Relaxed structures: Gd2O3

In Gd2O3, one Gd atom in 12 was replaced by Nb or Er. All runs used one cell of 30 atoms, in which the atoms and the lattice relaxed.

Nb substituting for Gd in Gd2O3 (P-3m1), 1 in 12, spin-polarized, relaxed in PBEsol (doubtful):
{"group": "P31m", "cell": {"a": 6.387, "c": 11.548}, "sites": [["Gd", "1a", 0, 0, 0.6216], ["Gd", "2b", "1/3", "2/3", 0.124], ["Gd", "2b", "1/3", "2/3", 0.6266], ["Gd", "3c", 0, 0.3245, 0.8816], ["Gd", "3c", 0, 0.33, 0.3733], ["Nb", "1a", 0, 0, 0.1236], ["O", "1a", 0, 0, 0.3104], ["O", "1a", 0, 0, 0.8175], ["O", "2b", "1/3", "2/3", 0.3194], ["O", "2b", "1/3", "2/3", 0.8317], ["O", "3c", 0, 0.321, 0.1712], ["O", "3c", 0, 0.3359, 0.6783], ["O", "3c", 0, 0.674, 0.4971], ["O", "3c", 0, 0.6991, 0.0064]]}

Nb substituting for Gd in Gd2O3 (P-3m1), 1 in 12, spin-polarized, relaxed in r2SCAN:
{"group": "P31m", "cell": {"a": 6.429, "c": 11.679}, "sites": [["Gd", "1a", 0, 0, 0.6245], ["Gd", "2b", "1/3", "2/3", 0.1237], ["Gd", "2b", "1/3", "2/3", 0.6262], ["Gd", "3c", 0, 0.3297, 0.3737], ["Gd", "3c", 0, 0.3299, 0.8815], ["Nb", "1a", 0, 0, 0.1233], ["O", "1a", 0, 0, 0.3136], ["O", "1a", 0, 0, 0.8233], ["O", "2b", "1/3", "2/3", 0.32], ["O", "2b", "1/3", "2/3", 0.8273], ["O", "3c", 0, 0.3207, 0.1725], ["O", "3c", 0, 0.3346, 0.6784], ["O", "3c", 0, 0.6724, 0.4975], ["O", "3c", 0, 0.6735, 0.0035]]}

Er substituting for Gd in Gd2O3 (P-3m1), 1 in 12, spin-polarized, relaxed in PBEsol:
{"group": "P31m", "cell": {"a": 6.401, "c": 11.65}, "sites": [["Er", "1a", 0, 0, 0.1259], ["Gd", "1a", 0, 0, 0.6234], ["Gd", "2b", "1/3", "2/3", 0.1233], ["Gd", "2b", "1/3", "2/3", 0.6245], ["Gd", "3c", 0, 0.3314, 0.8776], ["Gd", "3c", 0, 0.333, 0.3757], ["O", "1a", 0, 0, 0.3221], ["O", "1a", 0, 0, 0.8214], ["O", "2b", "1/3", "2/3", 0.3214], ["O", "2b", "1/3", "2/3", 0.8243], ["O", "3c", 0, 0.3298, 0.1757], ["O", "3c", 0, 0.3335, 0.6775], ["O", "3c", 0, 0.6667, 0.4993], ["O", "3c", 0, 0.6717, 0.0008]]}

Er substituting for Gd in Gd2O3 (P-3m1), 1 in 12, spin-polarized, relaxed in r2SCAN:
{"group": "P31m", "cell": {"a": 6.442, "c": 11.783}, "sites": [["Er", "1a", 0, 0, 0.1258], ["Gd", "1a", 0, 0, 0.6237], ["Gd", "2b", "1/3", "2/3", 0.1239], ["Gd", "2b", "1/3", "2/3", 0.6246], ["Gd", "3c", 0, 0.3315, 0.8773], ["Gd", "3c", 0, 0.3326, 0.3752], ["O", "1a", 0, 0, 0.3208], ["O", "1a", 0, 0, 0.8215], ["O", "2b", "1/3", "2/3", 0.3217], ["O", "2b", "1/3", "2/3", 0.8245], ["O", "3c", 0, 0.3293, 0.1758], ["O", "3c", 0, 0.3338, 0.6775], ["O", "3c", 0, 0.6676, 0.4993], ["O", "3c", 0, 0.6722, 0.0012]]}
